Relaxed structures: Al5P4As

In Al5P4As, one P atom in 12 (site 1 of 4) was replaced by C, S or Ge. All runs used one cell of 30 atoms, in which the atoms and the lattice relaxed.

C substituting for P (site 1 of 4) in Al5P4As (R3m), 1 in 12, relaxed in PBE (GPAW):
30
Lattice="-5.818 -3.3625 0.0118 -5.8149 3.3572 0.0236 1.9868 -1.1471 -15.8757" pbc="T T T"
Al -1.625 -1.302 -15.771
Al -5.764 -0.848 -15.754
Al -4.088 2.055 -15.754
P -7.695 -2.276 -15.18
P -3.82 -2.278 -15.192
C -5.759 1.085 -15.142
Al -5.786 1.1 -13.163
Al -3.854 -2.256 -12.852
Al -1.914 1.105 -12.852
As 0.039 -0.094 -11.955
As -7.654 0.01 -11.932
As -3.898 0.01 -11.936
Al -7.725 -0.001 -9.454
Al -3.874 -0.004 -9.463
Al 0.013 -0.028 -9.478
P -9.664 -1.129 -8.66
P -5.797 -1.146 -8.671
P -1.929 -1.127 -8.67
Al -9.676 -1.131 -6.265
Al -5.802 -1.135 -6.277
Al -1.926 -1.129 -6.273
P -3.864 -2.256 -5.489
P -7.736 -2.248 -5.477
P -5.791 1.103 -5.488
Al -3.87 -2.251 -3.088
Al -7.744 -2.246 -3.076
Al -5.799 1.107 -3.085
P -7.736 0.003 -2.291
P -3.848 -0.019 -2.306
P 0.004 -0.02 -2.314

S substituting for P (site 1 of 4) in Al5P4As (R3m), 1 in 12, spin-polarized, relaxed in PBE (GPAW):
30
Lattice="-5.8901 -3.4111 -0.0239 -5.881 3.3954 -0.0479 1.8627 -1.0754 -15.9908" pbc="T T T"
P -4.02 -2.213 -15.274
S -5.982 1.183 -15.309
P -2.06 1.182 -15.274
Al -7.928 -2.233 -12.924
Al -4.006 -2.23 -12.9
Al -5.951 1.165 -12.887
As -7.926 0.037 -12.056
As -3.996 0.036 -12.021
As -0.081 0.044 -12.008
Al -7.889 0.022 -9.568
Al -3.973 0.023 -9.534
Al -0.049 0.02 -9.52
P -9.857 -1.117 -8.809
P -5.936 -1.117 -8.786
P -2.012 -1.109 -8.753
Al -5.926 -1.119 -6.395
Al -2.006 -1.112 -6.361
Al -3.96 2.286 -6.395
P -7.891 -2.251 -5.619
P -3.971 -2.252 -5.595
P -5.925 1.15 -5.626
Al -7.867 -2.267 -3.237
Al -3.946 -2.266 -3.213
Al -5.905 1.139 -3.246
P -7.865 0.01 -2.464
P -3.939 0.003 -2.453
P -0.027 0.005 -2.416
Al -5.831 -3.374 -0.083
Al -7.85 -0.081 -0.107
Al -3.977 0.026 -0.1

Ge substituting for P (site 1 of 4) in Al5P4As (R3m), 1 in 12, relaxed in PBE (GPAW):
30
Lattice="-5.9151 -3.4173 0.016 -5.9132 3.414 0.0321 2.0367 -1.1759 -16.1061" pbc="T T T"
P -3.864 -2.323 -15.341
Ge -5.812 1.078 -15.321
P -1.892 1.091 -15.341
Al -3.914 -2.3 -12.95
Al -7.852 -2.294 -12.934
Al -5.91 1.134 -12.865
As -5.881 -3.416 -12.006
As -7.869 -0.033 -11.99
As -3.9 -0.026 -12.034
Al -5.89 -3.416 -9.535
Al -7.874 -0.024 -9.519
Al -3.917 -0.016 -9.548
P -1.941 -1.157 -8.792
P -5.888 -1.145 -8.76
P -3.925 2.256 -8.76
Al -5.888 -1.153 -6.369
Al -1.945 -1.154 -6.399
Al -3.918 2.259 -6.369
P -3.909 -2.292 -5.621
P -5.887 1.122 -5.591
P -1.942 1.115 -5.621
Al -3.905 -2.292 -3.227
Al -5.891 1.124 -3.194
Al -1.94 1.112 -3.227
P -5.867 -3.424 -2.459
P -7.855 -0.041 -2.443
P -3.915 -0.017 -2.439
Al -5.866 -3.395 -0.061
Al -7.881 -0.056 -0.045
Al -3.985 0.023 -0.033
